Relaxed structures: Mn3Fe6Co2Ni4

In Mn3Fe6Co2Ni4, every Co atom was replaced by Pd or Pt. Each began in the structure of Mn3Fe6Co2Ni4, and the atoms and the lattice relaxed within its symmetry.

Mn3Fe6Ni4Pd2 (P-1), spin-polarized, relaxed in r2SCAN (doubtful):
{"group": "P-1", "cell": {"a": 4.514, "b": 4.542, "c": 10.669, "alpha": 81.47, "beta": 85.19, "gamma": 60.22}, "sites": [["Fe", "2i", 0.0096, 0.4013, 0.7962], ["Fe", "2i", 0.3293, 0.7405, 0.7958], ["Fe", "2i", 0.3316, 0.9376, 0.2039], ["Mn", "1a", 0, 0, 0], ["Mn", "2i", 0.3338, 0.3338, 0.0002], ["Ni", "2i", 0.0008, 0.8054, 0.6041], ["Ni", "2i", 0.3411, 0.1252, 0.6041], ["Pd", "2i", 0.3203, 0.5334, 0.3998]]}

Mn3Fe6Ni4Pt2 (P-1), spin-polarized, relaxed in r2SCAN (doubtful):
{"group": "P-1", "cell": {"a": 4.526, "b": 4.53, "c": 10.717, "alpha": 81.69, "beta": 85.51, "gamma": 60.05}, "sites": [["Fe", "2i", 0.0094, 0.4011, 0.7973], ["Fe", "2i", 0.3304, 0.9376, 0.203], ["Fe", "2i", 0.3307, 0.7399, 0.7968], ["Mn", "1a", 0, 0, 0], ["Mn", "2i", 0.3334, 0.3336, 0.0001], ["Ni", "2i", 0.003, 0.8027, 0.6034], ["Ni", "2i", 0.3402, 0.1285, 0.6034], ["Pt", "2i", 0.3219, 0.5342, 0.3972]]}

Mn3Fe6Ni4Pd2 (P-1), held on the lattice of Mn3Fe6Co2Ni4, spin-polarized, relaxed in PBEsol (doubtful):
{"group": "P-1", "cell": {"a": 4.223, "b": 4.225, "c": 10.109, "alpha": 93.97, "beta": 94.06, "gamma": 119.98}, "sites": [["Fe", "2i", 0.0587, 0.2269, 0.1915], ["Fe", "2i", 0.2636, 0.4343, 0.8082], ["Fe", "2i", 0.3973, 0.9058, 0.1912], ["Mn", "1c", 0, 0.5, 0], ["Mn", "2i", 0.3339, 0.168, 0.9996], ["Ni", "2i", 0.1279, 0.9673, 0.3931], ["Ni", "2i", 0.1988, 0.6962, 0.6068], ["Pd", "2i", 0.4652, 0.6412, 0.3953]]}

Mn3Fe6Ni4Pd2 (P-1), held on the lattice of Mn3Fe6Co2Ni4, spin-polarized, relaxed in r2SCAN (doubtful):
{"group": "P-1", "cell": {"a": 4.474, "b": 4.475, "c": 10.364, "alpha": 85.83, "beta": 81.8, "gamma": 60.11}, "sites": [["Fe", "2i", 0.0873, 0.5119, 0.2031], ["Fe", "2i", 0.2315, 0.8302, 0.7965], ["Fe", "2i", 0.4294, 0.83, 0.2038], ["Mn", "1e", 0.5, 0.5, 0], ["Mn", "2i", 0.168, 0.1658, 0.0005], ["Ni", "2i", 0.0333, 0.8402, 0.3965], ["Ni", "2i", 0.3056, 0.4989, 0.6035], ["Pd", "2i", 0.354, 0.1797, 0.3992]]}
